Relaxed structures from a DFT study of P on O's site in TiO2 (P42/mnm)

They can include metastable forms and reference structures, such as a clean host or a free molecule. Learned potentials proposed many of the starting structures, and made any amorphous part.

A periodic cell (O51PTi26, net moment 1 μB), relaxed in HSE06:
78
Lattice="9.1927 0 -2.9531 0 4.5963 -8.8593 4.5963 9.1927 0" pbc="T T T"
O 8.226 5.428 -10.304
Ti 6.872 6.941 -10.348
O 10.118 8.301 -10.329
O 8.29 10.063 -10.324
Ti 11.406 11.376 -10.286
O 10.096 12.855 -10.33
Ti 9.34 4.643 -8.852
Ti 4.685 4.651 -8.86
P 1.532 5.713 -8.878
O 6.03 5.994 -8.854
O 7.807 7.762 -8.868
O 3.255 7.869 -8.853
O 6.022 10.596 -8.867
O 12.348 12.319 -8.867
O 7.754 12.439 -8.867
O 10.618 5.996 -8.828
Ti 9.108 9.205 -8.816
Ti 4.713 9.265 -8.841
O 10.589 10.545 -8.826
O 5.506 3.688 -7.39
O 3.812 5.542 -7.368
O 8.303 5.458 -7.375
Ti 6.942 6.866 -7.359
Ti 11.502 6.911 -7.358
O 5.517 8.291 -7.388
O 10.081 8.275 -7.376
O 3.704 10.022 -7.35
O 8.302 10.073 -7.381
O 12.922 10.073 -7.375
Ti 11.561 11.52 -7.414
Ti 6.882 11.582 -7.373
Ti 2.416 7.185 -7.32
O 5.413 12.8 -7.342
O 3.197 3.211 -5.954
Ti 4.555 4.592 -5.957
O 7.81 3.156 -5.903
Ti 9.167 4.535 -5.921
O 10.588 5.941 -5.915
O 6.039 6.005 -5.9
O 7.807 7.764 -5.907
Ti 4.668 9.23 -5.889
Ti 9.268 9.194 -5.9
O 6.038 10.568 -5.921
O 10.59 10.582 -5.896
O 3.282 7.794 -5.756
Ti 11.424 6.803 -4.477
Ti 6.9 6.897 -4.465
Ti 2.312 2.203 -4.4
Ti 6.8 2.32 -4.434
O 0.886 3.673 -4.442
O 5.541 3.709 -4.448
O 10.126 3.695 -4.436
O 3.735 5.487 -4.439
O 8.302 5.457 -4.434
O 5.53 8.292 -4.399
O 10.1 8.26 -4.431
O 8.315 10.049 -4.438
O 12.84 10.027 -4.442
O 3.279 3.197 -3.127
O 1.423 1.4 -2.99
O 6.028 1.382 -2.964
Ti 4.648 4.693 -2.99
O 6.04 5.981 -2.966
O 7.811 3.152 -2.947
Ti 9.13 4.618 -2.937
O 10.542 5.932 -2.944
O 12.338 7.562 -2.947
O 3.161 7.744 -2.921
O 7.804 7.789 -2.937
Ti 13.362 9.075 -2.929
Ti 4.644 9.211 -2.941
Ti 9.182 9.173 -2.929
O 3.82 0.944 -1.508
Ti 2.479 2.582 -1.536
O 5.507 3.687 -1.481
O 3.702 5.427 -1.508
Ti 6.86 6.996 -1.48
O 5.416 8.191 -1.525

A periodic cell (O51PTi26, charge -1), relaxed in HSE06:
78
Lattice="9.1927 0 -2.9531 0 4.5963 -8.8593 4.5963 9.1927 0" pbc="T T T"
O 8.282 5.455 -10.328
Ti 6.834 6.884 -10.32
O 10.085 8.297 -10.332
O 8.278 10.053 -10.327
Ti 11.333 11.49 -10.29
O 10.035 12.865 -10.326
Ti 9.336 4.624 -8.852
Ti 4.258 4.768 -8.864
P 1.828 5.52 -8.874
O 5.98 6.008 -8.863
O 7.791 7.753 -8.868
O 3.212 7.902 -8.857
O 6.012 10.572 -8.862
O 7.802 12.33 -8.86
O 12.328 12.356 -8.864
O 10.616 5.999 -8.83
Ti 9.114 9.153 -8.806
Ti 4.671 9.251 -8.826
O 10.578 10.565 -8.838
O 5.454 3.688 -7.386
O 8.297 5.467 -7.39
Ti 6.833 6.851 -7.39
O 5.496 8.282 -7.382
O 10.083 8.277 -7.393
O 3.71 10.054 -7.352
O 8.299 10.053 -7.379
O 12.919 10.088 -7.365
Ti 6.878 11.507 -7.353
Ti 11.456 11.58 -7.422
Ti 2.356 7.17 -7.327
O 5.424 12.77 -7.329
O 3.873 5.643 -7.209
Ti 4.627 4.541 -5.95
Ti 9.139 4.581 -5.957
O 3.194 3.197 -5.947
O 7.793 3.186 -5.919
O 6.074 5.987 -5.875
O 10.597 5.952 -5.904
O 7.802 7.777 -5.921
Ti 9.288 9.184 -5.91
Ti 4.581 9.279 -5.881
O 6.037 10.558 -5.906
O 10.609 10.582 -5.894
O 3.26 7.817 -5.764
Ti 11.461 6.807 -4.465
Ti 6.929 6.965 -4.489
O 10.108 8.256 -4.456
O 8.323 10.055 -4.459
Ti 2.369 2.196 -4.402
Ti 6.878 2.317 -4.421
O 0.881 3.689 -4.436
O 5.55 3.695 -4.418
O 10.077 3.696 -4.434
O 3.74 5.491 -4.411
O 8.309 5.488 -4.433
Ti 2.37 6.859 -4.409
O 5.526 8.299 -4.397
O 12.915 10.067 -4.426
O 3.262 3.22 -3.107
O 1.427 1.412 -2.984
O 6.085 1.351 -2.99
Ti 4.665 4.662 -2.979
O 6.047 5.968 -2.969
Ti 4.658 9.214 -2.956
O 7.8 3.175 -2.949
Ti 9.096 4.639 -2.943
O 10.556 5.951 -2.945
O 12.335 7.653 -2.938
O 3.167 7.764 -2.926
O 7.802 7.789 -2.931
Ti 9.237 9.147 -2.928
Ti 13.494 9.102 -2.933
O 3.876 1.044 -1.657
Ti 2.372 2.599 -1.537
O 5.499 3.677 -1.479
O 3.714 5.457 -1.498
Ti 6.844 6.924 -1.509
O 5.427 8.167 -1.533

A periodic cell (O51PTi26, charge +4, net moment 1 μB), relaxed in HSE06:
78
Lattice="9.1927 0 -2.9531 0 4.5963 -8.8593 4.5963 9.1927 0" pbc="T T T"
O 8.333 5.497 -10.465
Ti 7.098 6.845 -10.356
O 10.07 8.244 -10.393
O 10.136 12.845 -10.358
O 8.28 10.047 -10.33
Ti 11.454 11.446 -10.227
O 5.793 6.119 -9
Ti 9.21 4.581 -8.869
O 10.609 6.039 -8.897
O 7.795 7.748 -8.859
O 3.329 7.785 -8.852
O 6.023 10.644 -8.852
O 10.566 10.556 -8.851
O 7.847 12.325 -8.866
O 12.363 12.338 -8.853
Ti 4.683 4.431 -8.848
Ti 9.189 9.158 -8.846
Ti 4.656 9.428 -8.809
Ti 4.499 13.496 -8.803
O 5.587 12.898 -7.47
O 3.632 5.462 -7.442
O 8.172 5.489 -7.382
Ti 11.33 6.879 -7.383
Ti 6.811 6.951 -7.389
O 10.057 8.288 -7.378
O 5.512 8.386 -7.378
O 3.705 10.113 -7.357
O 8.291 10.074 -7.39
O 12.881 10.059 -7.372
O 5.472 3.71 -7.348
Ti 2.415 7.044 -7.292
Ti 11.541 11.413 -7.32
Ti 6.971 11.535 -7.318
Ti 9.046 4.601 -6.051
Ti 4.523 4.706 -5.985
O 7.691 3.2 -5.918
O 5.939 6.048 -5.927
O 10.548 5.956 -5.911
O 3.189 7.811 -5.919
O 7.754 7.779 -5.939
Ti 9.121 9.246 -5.896
Ti 4.716 9.295 -5.899
O 6.019 10.643 -5.865
O 10.573 10.578 -5.858
O 3.187 3.202 -5.841
O 5.462 3.801 -4.454
O 3.653 5.545 -4.45
Ti 6.971 6.829 -4.476
O 10.074 8.269 -4.454
O 8.55 1.135 -4.411
Ti 6.649 2.462 -4.404
O 9.849 3.455 -4.43
O 8.293 5.483 -4.448
Ti 11.361 6.789 -4.429
O 5.498 8.313 -4.435
O 8.256 10.035 -4.407
Ti 2.313 2.382 -4.33
O 0.924 3.668 -4.337
O 7.689 3.227 -2.958
Ti 4.568 4.856 -3.005
O 10.564 5.924 -2.976
O 6.001 6.041 -2.963
O 7.81 7.735 -2.971
O 12.332 7.744 -2.968
Ti 4.523 8.971 -3.047
Ti 9.205 9.065 -3.014
O 5.816 1.504 -2.876
O 3.362 3.18 -2.937
Ti 9.127 4.64 -2.901
O 3.137 7.782 -2.937
O 1.288 1.446 -2.847
O 3.666 0.684 -1.481
O 5.458 3.764 -1.47
O 3.688 5.552 -1.476
Ti 6.92 6.961 -1.475
O 5.481 8.277 -1.486
P 0.841 1.891 -1.379
Ti 4.13 2.428 -1.426

A periodic cell (O51PTi26, charge +7), relaxed in DD-RSH-CAM:
78
Lattice="9.1927 0 -2.9531 0 4.5963 -8.8593 4.5963 9.1927 0" pbc="T T T"
O 8.348 5.435 -10.4
O 10.065 8.23 -10.355
Ti 7.107 6.794 -10.306
O 8.282 10.02 -10.316
O 10.117 12.825 -10.332
Ti 11.464 11.462 -10.219
O 5.822 6.093 -8.953
Ti 9.293 4.537 -8.855
O 10.615 6.025 -8.893
Ti 4.684 4.427 -8.813
O 7.782 7.741 -8.844
O 3.305 7.754 -8.83
Ti 9.172 9.069 -8.826
Ti 4.611 9.393 -8.814
O 10.579 10.545 -8.81
O 6.005 10.634 -8.841
O 7.84 12.299 -8.841
O 12.378 12.291 -8.826
Ti 4.493 13.449 -8.811
O 8.234 5.457 -7.466
O 0.927 3.703 -7.417
O 3.653 5.449 -7.42
Ti 11.402 6.897 -7.395
Ti 6.704 6.992 -7.4
O 10.07 8.288 -7.355
O 5.5 8.381 -7.361
O 8.287 10.041 -7.364
O 3.682 10.092 -7.352
Ti 11.453 11.293 -7.38
Ti 7.008 11.435 -7.365
O 5.525 3.694 -7.317
Ti 2.455 7.038 -7.26
O 12.839 9.96 -7.348
Ti 9.098 4.849 -6.056
Ti 4.54 4.679 -5.969
O 3.194 3.181 -5.867
O 5.963 6.019 -5.936
O 10.544 6 -5.903
O 7.779 7.734 -5.92
O 3.198 7.798 -5.889
Ti 9.116 9.164 -5.87
Ti 4.677 9.363 -5.883
O 6.002 10.653 -5.864
O 8.095 2.971 -5.804
O 10.589 10.616 -5.824
P 9.289 2.253 -5.078
O 3.65 5.53 -4.451
Ti 6.942 6.801 -4.486
O 5.516 8.269 -4.471
Ti 2.4 2.364 -4.416
O 0.916 3.788 -4.407
O 5.458 3.808 -4.432
O 8.268 5.415 -4.449
Ti 11.35 6.801 -4.386
O 10.072 8.281 -4.422
O 8.24 10.042 -4.387
O 8.563 1.117 -4.322
Ti 6.48 2.382 -4.262
O 9.948 3.391 -4.347
Ti 4.596 8.827 -3.059
O 1.082 1.51 -3.008
O 3.322 3.181 -2.958
Ti 4.539 4.865 -2.981
O 10.54 5.917 -2.97
O 7.8 7.694 -2.963
Ti 9.13 8.99 -2.954
O 7.667 3.161 -2.938
Ti 9.142 4.598 -2.863
O 5.974 6.048 -2.943
O 3.161 7.726 -2.922
O 12.324 7.727 -2.946
O 5.765 1.502 -2.811
Ti 4.045 2.424 -1.455
O 5.387 3.743 -1.454
O 3.666 5.544 -1.451
Ti 6.935 6.876 -1.455
O 5.497 8.296 -1.453
O 3.655 0.664 -1.443

A periodic cell (O51PTi26, charge +6, net moment 1 μB), relaxed in DD-RSH-CAM:
78
Lattice="9.1927 0 -2.9531 0 4.5963 -8.8593 4.5963 9.1927 0" pbc="T T T"
O 8.353 5.433 -10.413
Ti 7.109 6.795 -10.351
O 10.069 8.248 -10.384
O 8.279 10.058 -10.314
O 10.116 12.841 -10.342
Ti 11.432 11.441 -10.196
O 5.804 6.127 -9
O 10.609 6.023 -8.904
O 7.794 7.743 -8.87
O 7.821 12.34 -8.856
Ti 4.67 4.447 -8.838
Ti 9.285 4.572 -8.848
O 3.328 7.769 -8.849
Ti 9.218 9.12 -8.824
Ti 4.625 9.429 -8.819
O 10.574 10.553 -8.816
O 6.005 10.663 -8.848
O 12.372 12.32 -8.844
Ti 4.474 13.407 -8.798
O 8.246 5.45 -7.471
O 3.649 5.489 -7.429
Ti 11.348 6.854 -7.367
Ti 6.76 7.03 -7.416
O 10.059 8.283 -7.367
O 5.511 8.4 -7.372
O 3.695 10.107 -7.351
O 8.296 10.064 -7.383
Ti 7.007 11.457 -7.374
O 5.515 12.877 -7.403
O 5.476 3.717 -7.349
Ti 2.461 7.076 -7.255
O 12.893 10.039 -7.333
Ti 11.534 11.425 -7.309
Ti 4.556 4.734 -5.989
Ti 8.989 4.655 -6.037
O 5.977 6.038 -5.952
O 3.198 3.207 -5.877
O 7.719 3.197 -5.891
O 10.526 5.954 -5.908
O 3.188 7.825 -5.882
O 7.763 7.772 -5.942
Ti 9.164 9.23 -5.877
Ti 4.697 9.369 -5.888
O 6.035 10.646 -5.863
O 10.585 10.593 -5.835
O 9.894 3.469 -4.457
O 3.65 5.547 -4.455
Ti 6.967 6.852 -4.501
O 5.487 8.281 -4.461
Ti 2.424 2.399 -4.422
Ti 6.611 2.502 -4.383
O 0.893 3.734 -4.416
O 5.454 3.832 -4.442
O 8.284 5.465 -4.446
Ti 11.316 6.758 -4.41
O 10.062 8.267 -4.442
O 8.27 10.062 -4.409
O 8.643 1.146 -4.324
Ti 4.528 8.881 -3.081
Ti 4.561 4.876 -2.995
O 10.539 5.92 -2.961
O 5.988 6.065 -2.958
O 7.804 7.74 -2.975
O 12.306 7.716 -2.958
Ti 9.198 9.057 -2.984
O 1.263 1.447 -2.943
O 5.827 1.514 -2.867
O 3.359 3.185 -2.948
O 7.704 3.209 -2.944
Ti 9.096 4.646 -2.855
O 3.129 7.742 -2.935
P 0.768 1.963 -1.605
O 3.673 0.695 -1.477
O 5.434 3.784 -1.466
O 3.673 5.553 -1.464
Ti 6.924 6.943 -1.493
O 5.475 8.293 -1.469
Ti 4.133 2.44 -1.445

A periodic cell (O51PTi26, charge +5), relaxed in DD-RSH-CAM:
78
Lattice="9.1927 0 -2.9531 0 4.5963 -8.8593 4.5963 9.1927 0" pbc="T T T"
O 8.342 5.448 -10.396
Ti 7.098 6.814 -10.353
O 10.071 8.253 -10.391
O 8.283 10.055 -10.329
O 10.119 12.837 -10.348
Ti 11.45 11.45 -10.222
O 5.803 6.119 -8.992
O 10.6 6.021 -8.896
O 7.791 7.748 -8.868
O 7.818 12.34 -8.856
O 12.367 12.333 -8.853
Ti 4.668 4.444 -8.841
Ti 9.265 4.588 -8.839
O 3.346 7.789 -8.836
Ti 9.197 9.146 -8.845
Ti 4.641 9.437 -8.815
O 10.572 10.561 -8.843
O 6.018 10.658 -8.845
Ti 4.494 13.472 -8.819
O 8.253 5.445 -7.453
O 0.921 3.701 -7.406
O 5.464 3.707 -7.353
O 3.642 5.471 -7.431
Ti 11.354 6.88 -7.375
Ti 6.772 7.005 -7.405
O 10.057 8.291 -7.379
O 5.52 8.392 -7.373
O 3.708 10.116 -7.356
O 8.294 10.075 -7.385
O 12.878 10.053 -7.367
Ti 2.43 7.044 -7.294
Ti 11.526 11.424 -7.331
Ti 6.994 11.495 -7.334
Ti 9.013 4.606 -6.004
Ti 4.537 4.697 -5.979
O 7.688 3.213 -5.919
O 5.968 6.036 -5.947
O 10.549 5.959 -5.914
O 3.181 7.807 -5.918
O 7.76 7.773 -5.945
Ti 9.155 9.235 -5.891
Ti 4.696 9.325 -5.888
O 6.023 10.637 -5.859
O 3.181 3.197 -5.848
O 10.579 10.587 -5.849
O 9.831 3.464 -4.453
O 3.662 5.548 -4.455
O 8.289 5.482 -4.453
Ti 6.956 6.856 -4.495
O 10.066 8.268 -4.454
O 8.577 1.127 -4.389
Ti 2.356 2.345 -4.354
Ti 6.652 2.469 -4.396
O 0.89 3.72 -4.415
O 5.464 3.808 -4.447
Ti 11.352 6.779 -4.432
O 5.488 8.311 -4.437
O 8.258 10.051 -4.406
Ti 4.578 4.86 -3.011
O 10.56 5.927 -2.978
O 6.002 6.048 -2.965
O 7.805 7.739 -2.973
O 12.327 7.746 -2.967
Ti 4.522 8.969 -3.048
Ti 9.208 9.052 -2.994
O 1.26 1.467 -2.876
O 5.838 1.5 -2.879
O 3.356 3.184 -2.946
O 7.7 3.21 -2.942
Ti 9.131 4.638 -2.891
O 3.132 7.773 -2.944
O 3.694 0.692 -1.485
O 5.439 3.766 -1.47
O 3.694 5.556 -1.473
Ti 6.927 6.94 -1.485
O 5.469 8.273 -1.478
P 0.847 1.908 -1.406
Ti 4.115 2.443 -1.436

A periodic cell (O51PTi26, charge +3), relaxed in DD-RSH-CAM:
78
Lattice="9.1927 0 -2.9531 0 4.5963 -8.8593 4.5963 9.1927 0" pbc="T T T"
O 8.336 5.479 -10.38
O 10.05 12.845 -10.351
Ti 6.941 6.802 -10.315
O 10.032 8.197 -10.338
O 8.288 10.095 -10.292
Ti 11.437 11.299 -10.289
O 6.026 5.949 -8.855
O 3.139 7.74 -8.864
O 7.765 7.762 -8.861
O 10.584 10.524 -8.855
O 6.015 10.624 -8.855
O 12.348 12.317 -8.887
Ti 4.771 4.457 -8.803
Ti 9.21 4.488 -8.841
O 10.612 5.948 -8.805
Ti 9.188 9.038 -8.842
Ti 4.823 9.265 -8.833
O 7.814 12.374 -8.833
O 0.89 3.711 -7.408
O 3.731 5.469 -7.366
O 8.267 5.488 -7.416
Ti 6.844 6.878 -7.363
O 5.487 8.283 -7.369
O 3.698 10.03 -7.39
O 12.857 10.048 -7.388
O 8.293 10.066 -7.38
Ti 11.516 11.403 -7.376
O 5.5 3.654 -7.341
O 10.036 8.244 -7.344
Ti 6.943 11.53 -7.329
Ti 2.273 6.898 -7.162
Ti 9.126 9.215 -5.966
O 3.178 3.202 -5.917
O 7.728 3.153 -5.917
Ti 4.524 4.616 -5.925
Ti 8.927 4.606 -5.93
O 6.008 6.003 -5.911
O 7.75 7.796 -5.898
Ti 4.613 9.234 -5.882
O 10.593 10.543 -5.885
O 5.992 10.594 -5.926
O 10.676 5.772 -5.79
O 3.173 7.759 -5.846
Ti 6.823 6.967 -4.458
Ti 6.849 2.206 -4.42
Ti 2.258 2.262 -4.373
O 0.81 3.675 -4.419
O 5.532 3.688 -4.448
O 9.791 3.708 -4.418
O 3.782 5.532 -4.424
O 8.202 5.532 -4.418
Ti 11.35 6.964 -4.427
O 5.426 8.259 -4.431
O 10.023 8.259 -4.386
O 8.301 10.093 -4.406
O 12.905 10.072 -4.377
Ti 2.39 6.799 -4.319
O 3.225 3.363 -3.109
O 5.944 10.502 -3.139
Ti 4.87 4.586 -3
O 10.619 5.835 -2.998
Ti 9.175 9.183 -2.986
O 5.979 1.362 -2.937
O 7.705 3.187 -2.934
Ti 8.969 4.616 -2.927
O 6.03 6.031 -2.912
O 3.114 7.729 -2.895
O 12.326 7.702 -2.944
O 7.753 7.844 -2.933
Ti 13.589 8.974 -2.946
Ti 4.68 9.269 -2.916
Ti 2.372 3.991 -1.632
O 5.513 3.682 -1.457
Ti 6.976 6.975 -1.454
O 3.695 5.379 -1.437
O 5.503 8.338 -1.423
O 3.69 0.907 -1.327
P 2.492 1.792 -0.813

A periodic cell (O51PTi26, charge +1), relaxed in DD-RSH-CAM:
78
Lattice="9.1927 0 -2.9531 0 4.5963 -8.8593 4.5963 9.1927 0" pbc="T T T"
O 8.268 5.516 -10.257
Ti 6.793 6.933 -10.296
O 10.08 8.244 -10.335
O 8.303 10.043 -10.327
Ti 11.367 11.466 -10.255
O 10.043 12.868 -10.323
P 1.84 5.211 -9.327
Ti 4.322 4.726 -8.892
O 7.763 7.778 -8.857
Ti 4.595 9.267 -8.856
O 5.965 10.601 -8.894
O 12.331 12.364 -8.856
Ti 9.301 4.574 -8.813
O 5.952 6.043 -8.845
O 10.634 6.004 -8.837
O 3.135 7.726 -8.82
Ti 9.159 9.087 -8.784
O 10.573 10.575 -8.83
O 7.841 12.275 -8.834
O 5.455 3.73 -7.378
O 8.282 5.486 -7.374
Ti 6.838 6.833 -7.371
O 5.465 8.304 -7.377
O 10.086 8.276 -7.372
O 8.289 10.032 -7.385
O 3.69 10.054 -7.377
O 12.901 10.104 -7.372
Ti 6.859 11.524 -7.381
Ti 11.397 11.606 -7.4
O 3.741 5.583 -7.273
O 5.409 12.832 -7.345
Ti 2.384 7.051 -7.171
O 3.181 3.202 -5.97
O 7.774 3.199 -5.915
Ti 4.593 4.557 -5.931
Ti 9.075 4.6 -5.92
O 6.019 6.014 -5.883
O 10.592 5.984 -5.898
O 7.775 7.785 -5.896
Ti 9.206 9.239 -5.903
Ti 4.676 9.252 -5.946
O 6.01 10.578 -5.929
O 10.585 10.615 -5.897
O 3.19 7.84 -5.826
Ti 6.912 6.986 -4.462
O 10.115 8.274 -4.471
O 8.314 10.063 -4.455
Ti 2.346 2.229 -4.418
Ti 6.86 2.313 -4.416
O 0.87 3.72 -4.426
O 5.519 3.732 -4.419
O 10.07 3.71 -4.43
O 3.728 5.521 -4.421
O 8.283 5.472 -4.416
Ti 11.409 6.848 -4.385
O 5.493 8.33 -4.41
O 12.893 10.086 -4.432
Ti 2.325 6.859 -4.294
O 3.253 3.244 -3.133
O 6.102 1.358 -2.982
O 1.405 1.47 -3.037
Ti 9.157 4.538 -2.962
Ti 4.648 4.689 -2.989
Ti 4.534 9.311 -3.049
O 7.78 3.194 -2.942
O 10.553 5.968 -2.937
O 5.976 6.061 -2.904
O 12.34 7.681 -2.947
O 3.234 7.766 -2.904
O 7.816 7.76 -2.944
Ti 9.267 9.141 -2.935
Ti 8.815 0.004 -2.837
O 3.902 1.034 -1.681
Ti 2.4 2.616 -1.601
O 5.459 3.695 -1.484
O 3.653 5.413 -1.477
Ti 7.026 6.773 -1.495
O 5.759 8.58 -1.336

A periodic cell (O51PTi26, net moment 1 μB), relaxed in DD-RSH-CAM:
78
Lattice="9.1927 0 -2.9531 0 4.5963 -8.8593 4.5963 9.1927 0" pbc="T T T"
O 8.229 5.423 -10.316
Ti 6.873 6.934 -10.347
O 10.124 8.31 -10.326
O 8.295 10.055 -10.326
Ti 11.41 11.385 -10.281
O 10.091 12.858 -10.329
Ti 4.679 4.653 -8.859
Ti 9.336 4.654 -8.852
P 1.52 5.715 -8.874
O 6.028 6 -8.854
O 7.803 7.765 -8.866
O 3.247 7.866 -8.856
O 6.015 10.596 -8.867
O 12.343 12.315 -8.864
O 7.748 12.43 -8.869
O 10.619 6.006 -8.817
Ti 9.119 9.199 -8.817
Ti 4.7 9.259 -8.845
O 10.583 10.546 -8.83
O 5.509 3.691 -7.393
O 3.817 5.536 -7.367
O 8.303 5.462 -7.376
Ti 6.934 6.87 -7.357
O 5.514 8.299 -7.388
O 10.082 8.281 -7.371
O 3.708 10.025 -7.352
O 8.305 10.067 -7.383
O 12.929 10.072 -7.371
Ti 11.55 11.508 -7.414
Ti 6.876 11.571 -7.378
Ti 2.42 7.187 -7.312
O 5.416 12.805 -7.332
O 3.194 3.209 -5.96
Ti 4.565 4.587 -5.957
O 7.807 3.154 -5.907
Ti 9.164 4.541 -5.926
O 10.588 5.944 -5.91
O 6.039 6.008 -5.899
O 7.805 7.766 -5.906
Ti 4.665 9.229 -5.885
Ti 9.261 9.195 -5.9
O 6.035 10.571 -5.919
O 10.591 10.585 -5.893
O 3.276 7.797 -5.753
O 5.541 3.705 -4.45
Ti 11.424 6.805 -4.474
Ti 6.903 6.896 -4.462
Ti 2.315 2.213 -4.414
Ti 6.816 2.315 -4.434
O 0.883 3.683 -4.444
O 10.13 3.706 -4.444
O 3.746 5.484 -4.438
O 8.303 5.453 -4.43
Ti 2.313 6.905 -4.396
O 5.53 8.295 -4.405
O 10.095 8.266 -4.428
O 12.84 10.012 -4.435
O 8.317 10.052 -4.435
O 3.276 3.2 -3.125
O 1.426 1.41 -3.006
O 6.03 1.383 -2.965
Ti 4.655 4.677 -2.993
O 6.037 5.981 -2.971
O 7.809 3.154 -2.947
Ti 9.142 4.617 -2.938
O 10.541 5.937 -2.943
O 12.326 7.571 -2.945
O 3.161 7.739 -2.918
O 7.798 7.786 -2.935
Ti 13.377 9.056 -2.929
Ti 4.657 9.214 -2.938
Ti 9.18 9.171 -2.928
O 3.823 0.939 -1.505
Ti 2.471 2.585 -1.547
O 5.51 3.69 -1.477
O 3.709 5.428 -1.512
Ti 6.855 6.982 -1.481
O 5.422 8.192 -1.53

A periodic cell (O51PTi26, charge -1), relaxed in DD-RSH-CAM:
78
Lattice="9.1927 0 -2.9531 0 4.5963 -8.8593 4.5963 9.1927 0" pbc="T T T"
O 8.28 5.446 -10.331
Ti 6.838 6.884 -10.32
O 10.089 8.309 -10.328
O 8.279 10.049 -10.331
Ti 11.339 11.492 -10.286
O 10.038 12.863 -10.334
Ti 9.326 4.629 -8.852
Ti 4.272 4.758 -8.864
P 1.823 5.529 -8.871
O 5.984 6.024 -8.862
O 7.792 7.755 -8.868
O 3.21 7.898 -8.86
O 6.009 10.58 -8.861
O 7.793 12.33 -8.861
O 12.324 12.349 -8.862
O 10.615 6.008 -8.824
Ti 9.12 9.158 -8.811
Ti 4.66 9.25 -8.829
O 10.573 10.568 -8.838
O 5.457 3.687 -7.379
O 8.296 5.466 -7.389
Ti 6.841 6.858 -7.388
O 5.496 8.29 -7.383
O 10.08 8.286 -7.39
O 3.713 10.048 -7.351
O 8.298 10.05 -7.378
O 12.923 10.082 -7.365
Ti 6.876 11.503 -7.355
Ti 11.452 11.572 -7.417
Ti 2.36 7.171 -7.324
O 5.421 12.774 -7.321
O 3.877 5.633 -7.218
Ti 9.142 4.58 -5.955
O 3.192 3.194 -5.947
O 7.793 3.182 -5.917
Ti 4.63 4.547 -5.949
O 6.074 5.991 -5.877
O 10.595 5.956 -5.904
O 7.801 7.776 -5.916
Ti 9.274 9.184 -5.909
Ti 4.587 9.267 -5.878
O 6.037 10.561 -5.904
O 10.607 10.586 -5.894
O 3.257 7.813 -5.764
Ti 11.459 6.811 -4.466
Ti 6.925 6.955 -4.481
O 10.106 8.261 -4.455
O 8.325 10.055 -4.455
Ti 2.367 2.204 -4.411
Ti 6.881 2.312 -4.424
O 0.879 3.696 -4.437
O 5.55 3.699 -4.419
O 10.083 3.706 -4.439
O 3.742 5.488 -4.413
O 8.309 5.483 -4.433
Ti 2.364 6.859 -4.406
O 5.526 8.302 -4.401
O 12.908 10.053 -4.426
O 3.263 3.217 -3.105
O 1.428 1.42 -2.992
O 6.083 1.362 -2.988
O 7.802 3.171 -2.952
Ti 4.663 4.653 -2.983
O 6.046 5.971 -2.97
Ti 4.661 9.215 -2.954
Ti 9.108 4.634 -2.946
O 10.552 5.955 -2.946
O 12.33 7.649 -2.939
O 3.166 7.757 -2.926
O 7.799 7.784 -2.932
Ti 13.498 9.089 -2.935
Ti 9.237 9.15 -2.929
O 3.882 1.032 -1.647
Ti 2.373 2.595 -1.543
O 5.5 3.686 -1.479
O 3.715 5.454 -1.5
Ti 6.845 6.919 -1.507
O 5.426 8.169 -1.539

A periodic cell (O51PTi26, charge +4, net moment 1 μB), relaxed in DD-RSH-CAM:
78
Lattice="9.1927 0 -2.9531 0 4.5963 -8.8593 4.5963 9.1927 0" pbc="T T T"
O 8.331 5.481 -10.492
Ti 7.096 6.817 -10.363
O 10.076 8.252 -10.39
O 10.125 12.834 -10.351
O 8.282 10.046 -10.33
Ti 11.442 11.441 -10.229
O 5.806 6.112 -9
Ti 9.215 4.584 -8.874
O 10.624 6.052 -8.899
O 7.796 7.739 -8.868
O 6.028 10.641 -8.856
O 7.839 12.328 -8.867
Ti 4.675 4.434 -8.849
O 3.349 7.783 -8.841
Ti 9.186 9.155 -8.839
Ti 4.658 9.423 -8.801
O 10.564 10.552 -8.846
O 12.348 12.325 -8.85
Ti 4.497 13.476 -8.821
O 5.572 12.88 -7.493
O 3.644 5.473 -7.435
O 8.181 5.49 -7.357
Ti 11.339 6.883 -7.385
Ti 6.823 6.959 -7.391
O 10.054 8.29 -7.378
O 5.521 8.395 -7.371
O 3.712 10.117 -7.357
O 8.293 10.072 -7.387
O 12.881 10.058 -7.371
O 5.463 3.711 -7.349
Ti 2.426 7.051 -7.28
Ti 11.535 11.416 -7.329
Ti 6.97 11.529 -7.325
Ti 9.036 4.609 -6.027
Ti 4.532 4.709 -5.982
O 7.682 3.203 -5.918
O 10.549 5.966 -5.913
O 5.944 6.051 -5.929
O 3.195 7.82 -5.912
O 7.751 7.781 -5.935
Ti 9.132 9.249 -5.889
Ti 4.716 9.305 -5.899
O 10.57 10.587 -5.853
O 6.021 10.651 -5.86
O 3.175 3.209 -5.849
O 5.459 3.809 -4.453
Ti 6.963 6.838 -4.479
O 10.072 8.265 -4.451
O 8.567 1.123 -4.417
Ti 6.649 2.477 -4.408
O 9.826 3.448 -4.43
O 3.657 5.546 -4.447
O 8.289 5.483 -4.439
Ti 11.362 6.787 -4.429
O 5.493 8.317 -4.436
O 8.267 10.034 -4.405
Ti 2.303 2.399 -4.338
O 0.924 3.677 -4.308
Ti 4.519 8.974 -3.052
O 7.687 3.221 -2.954
Ti 4.567 4.856 -3.005
O 10.56 5.922 -2.98
O 6.001 6.042 -2.966
O 7.806 7.735 -2.97
O 12.327 7.731 -2.965
Ti 9.2 9.064 -3.014
O 1.279 1.45 -2.855
O 5.827 1.506 -2.882
O 3.37 3.18 -2.937
Ti 9.128 4.633 -2.894
O 3.137 7.779 -2.939
O 3.694 0.688 -1.482
O 5.444 3.765 -1.468
O 3.694 5.552 -1.474
Ti 6.919 6.946 -1.479
O 5.472 8.264 -1.496
P 0.834 1.894 -1.398
Ti 4.127 2.435 -1.43
